Relaxed structures: WNi3Mg2

In WNi3Mg2, every Mg atom was replaced by Ga, Cd or In. Each began in the structure of WNi3Mg2, and the atoms and the lattice relaxed within its symmetry.

WNi3Mg2 (P4/mmm), relaxed in LDA (VASP):
{"group": "P4/mmm", "cell": {"a": 2.705, "c": 10.57}, "sites": [["Mg", "2g", 0, 0, 0.3346], ["Ni", "1d", 0.5, 0.5, 0.5], ["Ni", "2h", 0.5, 0.5, 0.162], ["W", "1a", 0, 0, 0]]}

WNi3Mg2 (P4/mmm), relaxed in TPSS (VASP):
{"group": "P4/mmm", "cell": {"a": 2.738, "c": 10.763}, "sites": [["Mg", "2g", 0, 0, 0.3334], ["Ni", "1d", 0.5, 0.5, 0.5], ["Ni", "2h", 0.5, 0.5, 0.1605], ["W", "1a", 0, 0, 0]]}

WNi3Mg2 (P4/mmm), relaxed in MS0 (VASP):
{"group": "P4/mmm", "cell": {"a": 2.727, "c": 10.686}, "sites": [["Mg", "2g", 0, 0, 0.3342], ["Ni", "1d", 0.5, 0.5, 0.5], ["Ni", "2h", 0.5, 0.5, 0.1613], ["W", "1a", 0, 0, 0]]}

WNi3Mg2 (P4/mmm), relaxed in HSE06 (our DFT code):
{"group": "P4/mmm", "cell": {"a": 2.729, "c": 10.725}, "sites": [["Mg", "2g", 0, 0, 0.335], ["Ni", "1d", 0.5, 0.5, 0.5], ["Ni", "2h", 0.5, 0.5, 0.164], ["W", "1a", 0, 0, 0]]}

WNi3Ga2 (P4/mmm), relaxed in r2SCAN (our DFT code):
{"group": "P4/mmm", "cell": {"a": 2.739, "c": 9.805}, "sites": [["Ga", "2g", 0, 0, 0.34], ["Ni", "1d", 0.5, 0.5, 0.5], ["Ni", "2h", 0.5, 0.5, 0.181], ["W", "1a", 0, 0, 0]]}

WNi3Ga2 (P4/mmm), relaxed in PBEsol (our DFT code):
{"group": "P4/mmm", "cell": {"a": 2.729, "c": 9.811}, "sites": [["Ga", "2g", 0, 0, 0.3397], ["Ni", "1d", 0.5, 0.5, 0.5], ["Ni", "2h", 0.5, 0.5, 0.18], ["W", "1a", 0, 0, 0]]}

WNi3Ga2 (P4/mmm), relaxed in TPSS (VASP):
{"group": "P4/mmm", "cell": {"a": 2.738, "c": 9.811}, "sites": [["Ga", "2g", 0, 0, 0.3395], ["Ni", "1d", 0.5, 0.5, 0.5], ["Ni", "2h", 0.5, 0.5, 0.18], ["W", "1a", 0, 0, 0]]}

WNi3Ga2 (P4/mmm), relaxed in MS0 (VASP):
{"group": "P4/mmm", "cell": {"a": 2.728, "c": 9.741}, "sites": [["Ga", "2g", 0, 0, 0.3404], ["Ni", "1d", 0.5, 0.5, 0.5], ["Ni", "2h", 0.5, 0.5, 0.1809], ["W", "1a", 0, 0, 0]]}

WNi3Ga2 (P4/mmm), relaxed in HSE06 (our DFT code):
{"group": "P4/mmm", "cell": {"a": 2.741, "c": 9.791}, "sites": [["Ga", "2g", 0, 0, 0.3387], ["Ni", "1d", 0.5, 0.5, 0.5], ["Ni", "2h", 0.5, 0.5, 0.1815], ["W", "1a", 0, 0, 0]]}

WNi3Cd2 (P4/mmm), relaxed in PBEsol (our DFT code):
{"group": "P4/mmm", "cell": {"a": 2.757, "c": 10.941}, "sites": [["Cd", "2g", 0, 0, 0.3309], ["Ni", "1d", 0.5, 0.5, 0.5], ["Ni", "2h", 0.5, 0.5, 0.155], ["W", "1a", 0, 0, 0]]}

WNi3Cd2 (P4/mmm), relaxed in TPSS (VASP):
{"group": "P4/mmm", "cell": {"a": 2.772, "c": 10.995}, "sites": [["Cd", "2g", 0, 0, 0.3299], ["Ni", "1d", 0.5, 0.5, 0.5], ["Ni", "2h", 0.5, 0.5, 0.154], ["W", "1a", 0, 0, 0]]}

WNi3Cd2 (P4/mmm), relaxed in MS0 (VASP):
{"group": "P4/mmm", "cell": {"a": 2.755, "c": 10.997}, "sites": [["Cd", "2g", 0, 0, 0.33], ["Ni", "1d", 0.5, 0.5, 0.5], ["Ni", "2h", 0.5, 0.5, 0.1534], ["W", "1a", 0, 0, 0]]}

WNi3Cd2 (P4/mmm), relaxed in HSE06 (our DFT code):
{"group": "P4/mmm", "cell": {"a": 2.765, "c": 11.052}, "sites": [["Cd", "2g", 0, 0, 0.3307], ["Ni", "1d", 0.5, 0.5, 0.5], ["Ni", "2h", 0.5, 0.5, 0.1555], ["W", "1a", 0, 0, 0]]}

WNi3In2 (P4/mmm), relaxed in PBEsol (our DFT code):
{"group": "P4/mmm", "cell": {"a": 2.874, "c": 10.3}, "sites": [["In", "2g", 0, 0, 0.33], ["Ni", "1d", 0.5, 0.5, 0.5], ["Ni", "2h", 0.5, 0.5, 0.1571], ["W", "1a", 0, 0, 0]]}

WNi3In2 (P4/mmm), relaxed in LDA (VASP):
{"group": "P4/mmm", "cell": {"a": 2.849, "c": 10.19}, "sites": [["In", "2g", 0, 0, 0.3303], ["Ni", "1d", 0.5, 0.5, 0.5], ["Ni", "2h", 0.5, 0.5, 0.1578], ["W", "1a", 0, 0, 0]]}

WNi3In2 (P4/mmm), relaxed in TPSS (VASP):
{"group": "P4/mmm", "cell": {"a": 2.892, "c": 10.281}, "sites": [["In", "2g", 0, 0, 0.3291], ["Ni", "1d", 0.5, 0.5, 0.5], ["Ni", "2h", 0.5, 0.5, 0.1565], ["W", "1a", 0, 0, 0]]}

WNi3In2 (P4/mmm), relaxed in MS0 (VASP):
{"group": "P4/mmm", "cell": {"a": 2.89, "c": 10.181}, "sites": [["In", "2g", 0, 0, 0.3289], ["Ni", "1d", 0.5, 0.5, 0.5], ["Ni", "2h", 0.5, 0.5, 0.1558], ["W", "1a", 0, 0, 0]]}

WNi3In2 (P4/mmm), relaxed in HSE06 (our DFT code):
{"group": "P4/mmm", "cell": {"a": 2.914, "c": 10.124}, "sites": [["In", "2g", 0, 0, 0.3278], ["Ni", "1d", 0.5, 0.5, 0.5], ["Ni", "2h", 0.5, 0.5, 0.1571], ["W", "1a", 0, 0, 0]]}

WNi3In2 (P4/mmm), held on the lattice of WNi3Mg2, relaxed in r2SCAN (our DFT code):
{"group": "P4/mmm", "cell": {"a": 2.74, "c": 10.718}, "sites": [["In", "2g", 0, 0, 0.331], ["Ni", "1d", 0.5, 0.5, 0.5], ["Ni", "2h", 0.5, 0.5, 0.1595], ["W", "1a", 0, 0, 0]]}

WNi3In2 (P4/mmm), held on the lattice of WNi3Mg2, relaxed in PBEsol (our DFT code):
{"group": "P4/mmm", "cell": {"a": 2.73, "c": 10.716}, "sites": [["In", "2g", 0, 0, 0.3311], ["Ni", "1d", 0.5, 0.5, 0.5], ["Ni", "2h", 0.5, 0.5, 0.1592], ["W", "1a", 0, 0, 0]]}

WNi3In2 (P4/mmm), held on the lattice of WNi3Mg2, relaxed in TPSS (VASP):
{"group": "P4/mmm", "cell": {"a": 2.738, "c": 10.762}, "sites": [["In", "2g", 0, 0, 0.3306], ["Ni", "1d", 0.5, 0.5, 0.5], ["Ni", "2h", 0.5, 0.5, 0.1587], ["W", "1a", 0, 0, 0]]}

WNi3In2 (P4/mmm), held on the lattice of WNi3Mg2, relaxed in MS0 (VASP):
{"group": "P4/mmm", "cell": {"a": 2.727, "c": 10.683}, "sites": [["In", "2g", 0, 0, 0.3306], ["Ni", "1d", 0.5, 0.5, 0.5], ["Ni", "2h", 0.5, 0.5, 0.1587], ["W", "1a", 0, 0, 0]]}

WNi3In2 (P4/mmm), held on the lattice of WNi3Mg2, relaxed in HSE06 (our DFT code):
{"group": "P4/mmm", "cell": {"a": 2.728, "c": 10.731}, "sites": [["In", "2g", 0, 0, 0.3311], ["Ni", "1d", 0.5, 0.5, 0.5], ["Ni", "2h", 0.5, 0.5, 0.1608], ["W", "1a", 0, 0, 0]]}
